Relaxed structures: Ni8Sn

Biaxial strain was applied to Ni8Sn in the (001) plane. Positive strain is tensile. The atoms and the rest of the lattice relaxed, so that the only stress is the imposed one.

Ni8Sn (I4/mmm), spin-polarized, relaxed in LDA (VASP) (doubtful):
{"group": "I4/mmm", "cell": {"a": 7.46, "c": 3.539}, "sites": [["Ni", "8h", 0.1743, 0.1743, 0.5], ["Ni", "8i", 0, 0.3412, 0], ["Sn", "2a", 0, 0, 0]]}

Ni8Sn (I4/mmm), spin-polarized, relaxed in HSE06 (our DFT code) (doubtful):
{"group": "I4/mmm", "cell": {"a": 7.494, "c": 3.858}, "sites": [["Ni", "8h", 0.1762, 0.1762, 0.5], ["Ni", "8i", 0, 0.3409, 0], ["Sn", "2a", 0, 0, 0]]}

Ni8Sn (I4/mmm), -3% biaxial strain in the (001) plane, spin-polarized, relaxed in r2SCAN (our DFT code):
{"group": "I4/mmm", "cell": {"a": 7.345, "c": 3.713}, "sites": [["Ni", "8h", 0.1728, 0.1728, 0.5], ["Ni", "8i", 0, 0.3412, 0], ["Sn", "2a", 0, 0, 0]]}

Ni8Sn (I4/mmm), -3% biaxial strain in the (001) plane, spin-polarized, relaxed in PBEsol (our DFT code):
{"group": "I4/mmm", "cell": {"a": 7.311, "c": 3.7}, "sites": [["Ni", "8h", 0.1732, 0.1732, 0.5], ["Ni", "8i", 0, 0.3411, 0], ["Sn", "2a", 0, 0, 0]]}

Ni8Sn (I4/mmm), -3% biaxial strain in the (001) plane, spin-polarized, relaxed in HSE06 (our DFT code) (doubtful):
{"group": "I4/mmm", "cell": {"a": 7.269, "c": 3.966}, "sites": [["Ni", "8h", 0.1751, 0.1751, 0.5], ["Ni", "8i", 0, 0.3408, 0], ["Sn", "2a", 0, 0, 0]]}

Ni8Sn (I4/mmm), -3% biaxial strain in the (001) plane, spin-polarized, relaxed in HSE03 (our DFT code) (doubtful):
{"group": "I4/mmm", "cell": {"a": 7.28, "c": 3.96}, "sites": [["Ni", "8h", 0.175, 0.175, 0.5], ["Ni", "8i", 0, 0.3409, 0], ["Sn", "2a", 0, 0, 0]]}

Ni8Sn (I4/mmm), -1.5% biaxial strain in the (001) plane, spin-polarized, relaxed in r2SCAN (our DFT code):
{"group": "I4/mmm", "cell": {"a": 7.459, "c": 3.654}, "sites": [["Ni", "8h", 0.1732, 0.1732, 0.5], ["Ni", "8i", 0, 0.3411, 0], ["Sn", "2a", 0, 0, 0]]}

Ni8Sn (I4/mmm), -1.5% biaxial strain in the (001) plane, spin-polarized, relaxed in PBEsol (our DFT code):
{"group": "I4/mmm", "cell": {"a": 7.424, "c": 3.637}, "sites": [["Ni", "8h", 0.1735, 0.1735, 0.5], ["Ni", "8i", 0, 0.341, 0], ["Sn", "2a", 0, 0, 0]]}

Ni8Sn (I4/mmm), -1.5% biaxial strain in the (001) plane, spin-polarized, relaxed in HSE06 (our DFT code) (doubtful):
{"group": "I4/mmm", "cell": {"a": 7.382, "c": 3.912}, "sites": [["Ni", "8h", 0.1757, 0.1757, 0.5], ["Ni", "8i", 0, 0.3409, 0], ["Sn", "2a", 0, 0, 0]]}

Ni8Sn (I4/mmm), -1.5% biaxial strain in the (001) plane, spin-polarized, relaxed in HSE03 (our DFT code) (doubtful):
{"group": "I4/mmm", "cell": {"a": 7.392, "c": 3.906}, "sites": [["Ni", "8h", 0.1756, 0.1756, 0.5], ["Ni", "8i", 0, 0.341, 0], ["Sn", "2a", 0, 0, 0]]}

Ni8Sn (I4/mmm), +1.5% biaxial strain in the (001) plane, spin-polarized, relaxed in r2SCAN (our DFT code):
{"group": "I4/mmm", "cell": {"a": 7.686, "c": 3.527}, "sites": [["Ni", "8h", 0.1739, 0.1739, 0.5], ["Ni", "8i", 0, 0.341, 0], ["Sn", "2a", 0, 0, 0]]}

Ni8Sn (I4/mmm), +1.5% biaxial strain in the (001) plane, spin-polarized, relaxed in PBEsol (our DFT code):
{"group": "I4/mmm", "cell": {"a": 7.651, "c": 3.506}, "sites": [["Ni", "8h", 0.1741, 0.1741, 0.5], ["Ni", "8i", 0, 0.3408, 0], ["Sn", "2a", 0, 0, 0]]}

Ni8Sn (I4/mmm), +1.5% biaxial strain in the (001) plane, spin-polarized, relaxed in HSE06 (our DFT code) (doubtful):
{"group": "I4/mmm", "cell": {"a": 7.606, "c": 3.801}, "sites": [["Ni", "8h", 0.1766, 0.1766, 0.5], ["Ni", "8i", 0, 0.3411, 0], ["Sn", "2a", 0, 0, 0]]}

Ni8Sn (I4/mmm), +1.5% biaxial strain in the (001) plane, spin-polarized, relaxed in HSE03 (our DFT code) (doubtful):
{"group": "I4/mmm", "cell": {"a": 7.617, "c": 3.79}, "sites": [["Ni", "8h", 0.1765, 0.1765, 0.5], ["Ni", "8i", 0, 0.3412, 0], ["Sn", "2a", 0, 0, 0]]}

Ni8Sn (I4/mmm), +3% biaxial strain in the (001) plane, spin-polarized, relaxed in r2SCAN (our DFT code):
{"group": "I4/mmm", "cell": {"a": 7.8, "c": 3.462}, "sites": [["Ni", "8h", 0.1741, 0.1741, 0.5], ["Ni", "8i", 0, 0.3409, 0], ["Sn", "2a", 0, 0, 0]]}

Ni8Sn (I4/mmm), +3% biaxial strain in the (001) plane, spin-polarized, relaxed in PBEsol (our DFT code):
{"group": "I4/mmm", "cell": {"a": 7.764, "c": 3.436}, "sites": [["Ni", "8h", 0.1742, 0.1742, 0.5], ["Ni", "8i", 0, 0.3406, 0], ["Sn", "2a", 0, 0, 0]]}

Ni8Sn (I4/mmm), +3% biaxial strain in the (001) plane, spin-polarized, relaxed in LDA (VASP) (doubtful):
{"group": "I4/mmm", "cell": {"a": 7.683, "c": 3.399}, "sites": [["Ni", "8h", 0.1747, 0.1747, 0.5], ["Ni", "8i", 0, 0.3408, 0], ["Sn", "2a", 0, 0, 0]]}

Ni8Sn (I4/mmm), +3% biaxial strain in the (001) plane, other dimensions held, spin-polarized, relaxed in r2SCAN (our DFT code):
{"group": "I4/mmm", "cell": {"a": 7.8, "c": 3.591}, "sites": [["Ni", "8h", 0.1742, 0.1742, 0.5], ["Ni", "8i", 0, 0.3414, 0], ["Sn", "2a", 0, 0, 0]]}

Ni8Sn (I4/mmm), +3% biaxial strain in the (001) plane, other dimensions held, spin-polarized, relaxed in PBEsol (our DFT code):
{"group": "I4/mmm", "cell": {"a": 7.764, "c": 3.572}, "sites": [["Ni", "8h", 0.1744, 0.1744, 0.5], ["Ni", "8i", 0, 0.3412, 0], ["Sn", "2a", 0, 0, 0]]}

Ni8Sn (I4/mmm), +3% biaxial strain in the (001) plane, other dimensions held, spin-polarized, relaxed in HSE06 (our DFT code) (doubtful: it relaxed to a cell whose proportions differ from the given one's by over 8%):
{"group": "I4/mmm", "cell": {"a": 7.719, "c": 3.859}, "sites": [["Ni", "8h", 0.1775, 0.1775, 0.5], ["Ni", "8i", 0, 0.341, 0], ["Sn", "2a", 0, 0, 0]]}

Ni8Sn (I4/mmm), +3% biaxial strain in the (001) plane, other dimensions held, spin-polarized, relaxed in HSE03 (our DFT code) (doubtful):
{"group": "I4/mmm", "cell": {"a": 7.73, "c": 3.853}, "sites": [["Ni", "8h", 0.1774, 0.1774, 0.5], ["Ni", "8i", 0, 0.3412, 0], ["Sn", "2a", 0, 0, 0]]}
